Relaxed structures: Ba2CaReS6

A uniaxial stress strained Ba2CaReS6 along [001]. Positive strain is tensile. The atoms and the rest of the lattice relaxed, so that the only stress is the imposed one.

Ba2CaReS6 (I4/m), -1% uniaxial strain along [001], relaxed in PBEsol (GPAW):
{"group": "I4/m", "cell": {"a": 6.877, "c": 10.077}, "sites": [["Ba", "4d", 0, 0.5, 0.25], ["Ca", "2a", 0, 0, 0], ["Re", "2b", 0, 0, 0.5], ["S", "4e", 0, 0, 0.2662], ["S", "8h", 0.1772, 0.2904, 0.5]]}

Ba2CaReS6 (I4/m), -2% uniaxial strain along [001], relaxed in PBEsol (GPAW):
{"group": "I4/m", "cell": {"a": 6.902, "c": 9.976}, "sites": [["Ba", "4d", 0, 0.5, 0.25], ["Ca", "2a", 0, 0, 0], ["Re", "2b", 0, 0, 0.5], ["S", "4e", 0, 0, 0.2655], ["S", "8h", 0.1808, 0.2872, 0.5]]}

Ba2CaReS6 (I4/m), -3% uniaxial strain along [001], relaxed in PBEsol (GPAW):
{"group": "I4/m", "cell": {"a": 6.927, "c": 9.874}, "sites": [["Ba", "4d", 0, 0.5, 0.25], ["Ca", "2a", 0, 0, 0], ["Re", "2b", 0, 0, 0.5], ["S", "4e", 0, 0, 0.2649], ["S", "8h", 0.1846, 0.284, 0.5]]}

Ba2CaReS6 (I4/m), -3% uniaxial strain along [001], other dimensions held, relaxed in PBEsol (GPAW):
{"group": "I4/m", "cell": {"a": 6.852, "c": 9.874}, "sites": [["Ba", "4d", 0, 0.5, 0.25], ["Ca", "2a", 0, 0, 0], ["Re", "2b", 0, 0, 0.5], ["S", "4e", 0, 0, 0.2645], ["S", "8h", 0.1824, 0.2875, 0.5]]}
